Tetragonal Ag2YZr from first principles

Ag2YZr was built from Mg2YZr (P4mm) by replacing Mg by Ag.

Method
Our DFT code relaxed the cell in r2SCAN, with our DFT code's soft PAW datasets, plane waves to 500 eV, Gaussian smearing of 0.1 eV. A copy was also relaxed with the hybrid HSE06 (our DFT code).

Computing times, on virtual CPUs of a shared AMD EPYC server
Method | k-points | One run
r2SCAN (our DFT code) | 11×11×4 | 30 s on 1 CPU
r2SCAN+D3(BJ)-ATM (our DFT code) | 11×11×4 | 34 s on 1 CPU
HSE03 (our DFT code) | 9×9×3 | 67 s on 2 CPUs
HSE06 (our DFT code) | 9×9×3 | 73 s on 2 CPUs
One run is the wall time to compute the 4-atom cell from scratch, at fixed geometry with those k-points, plus any analysis of its bands, orbitals and charges, which differs between methods.

The cell's proportions changed by 40% as it relaxed. The plasma energy is the unscreened one, from the bands' slopes on the Fermi surface, which was sampled on a fine grid of its own, and not on the k-mesh. It is not the plasmon's energy, which is shifted by transitions between bands. Among metals that have been measured, Drude fits to optical data mostly come within 10% of such values for simple and noble metals. They are up to about 40% lower for transition metals and their compounds, and lower still for strongly correlated ones. The mean over directions is a root mean square. The resistivity is only the part that phonons cause in a perfect, ordered crystal, by the Boltzmann equation with harmonic phonons and no thermal expansion. In tests, half of 74 compounds measured 1.1 to 2 times r2SCAN's value, or 1.2 to 2.1 times PBEsol's, in part from their defects. A quarter measured more, carbides often several times as much, and a few about a third less than was computed. The mean over directions is the inverse of the mean conductivity, and is near a polycrystal's value. HSE06 tends to make a metal's bands too wide and its moments too large, so a GGA is often nearer to measurement.

Properties
Property | r2SCAN | HSE06
Formation energy (eV/atom) | −0.121 | −0.111
Volume per atom (Å³) | 21.91 | 22.16
Resistivity from phonons at 300 K (mean over directions), in μΩ cm | 37.2 | n/a
Drude plasma energy (mean over directions), in eV | 3.66 | n/a

It has no band gap in r2SCAN, and the states at the Fermi level are mainly Zr d and Y d. It has none in HSE03 or HSE06 either. LDA in the program GPAW disagrees on the volume per atom, giving 20.32 Å³. Local-orbital LDA in the program SIESTA disagrees on the volume per atom, giving 20.34 Å³.

Stability
At 0 K, r2SCAN finds no imaginary vibration in a supercell of 128 atoms.

Structure
The crystal is tetragonal, P4mm (No. 99), with a = 3.569 Å, c = 6.881 Å. Its sites are Ag 1a (0, 0, 0.504), 1b (1/2, 1/2, 0.716); Y 1a (0, 0, 0.973); Zr 1b (1/2, 1/2, 0.279).